Tetragonal SrAuGa6 from first principles

This crystal was built from SrPtIn6 (P4/mmm) by replacing In by Ga, then replacing Pt by Au.

We optimised the atoms and lattice with plane-wave r2SCAN in VASP, keeping the symmetry. For comparison we relaxed it with PBEsol (VASP), the machine-learned potential MACE-MPA-0 and LDA (GPAW).

Computing times, on virtual CPUs of a shared Intel Xeon server
Method | k-points | One run
r2SCAN (VASP) | 8×8×4 | not given
r2SCAN (GPAW) | 8×8×4 | 2.2 min on 4 CPUs
PBEsol (VASP) | 8×8×4 | not given
LDA (GPAW) | 8×8×4 | 2.1 min on 2 CPUs
rSCAN (GPAW) | 8×8×4 | 2.3 min on 4 CPUs
MS-PBEl (VASP) | 8×8×4 | not given
HSE06 (VASP) | 8×8×4 | not given
HSEsol (VASP) | 8×8×4 | not given
MACE-MPA-0 | n/a | under 1 s on 1 CPU
One run is the wall time to compute the 8-atom cell from scratch, at fixed geometry with those k-points, plus any analysis of its bands, orbitals and charges, which differs between methods. HSE06 (VASP) takes its exact exchange from every second k-point along each axis. HSEsol (VASP) takes its exact exchange from every second k-point along each axis.

r2SCAN: This metal's shear constants change too much with the k-mesh or smearing to give. The density of states is a broadened average over interpolated bands, and can be 20% or more from the value at the Fermi level itself.

The crystal is tetragonal, P4/mmm (No. 123), with a = 4.518 Å, c = 7.901 Å. Its sites are Sr 1a (0, 0, 0); Ga 2h (1/2, 1/2, 0.157), 4i (0, 1/2, 0.326); Au 1b (0, 0, 1/2).

Formation energy (eV/atom): r2SCAN gives −0.394, PBEsol gives −0.379, MACE-MPA-0 gives −0.375, LDA gives −0.403
Volume per atom (Å³): r2SCAN gives 20.16, PBEsol gives 19.83, MACE-MPA-0 gives 21.06, LDA gives 19.37
Bulk modulus (GPa): r2SCAN gives 68, PBEsol gives 68, MACE-MPA-0 gives 57
Density of states at E_F (states/eV per atom): r2SCAN gives 0.26, PBEsol gives 0.29, LDA gives 0.28
Highest phonon at Γ (cm⁻¹): PBEsol gives 227, MACE-MPA-0 gives 206

It has no band gap in r2SCAN. It has none in HSE06 or HSEsol either.

At 0 K, PBEsol finds no imaginary vibration at the zone centre.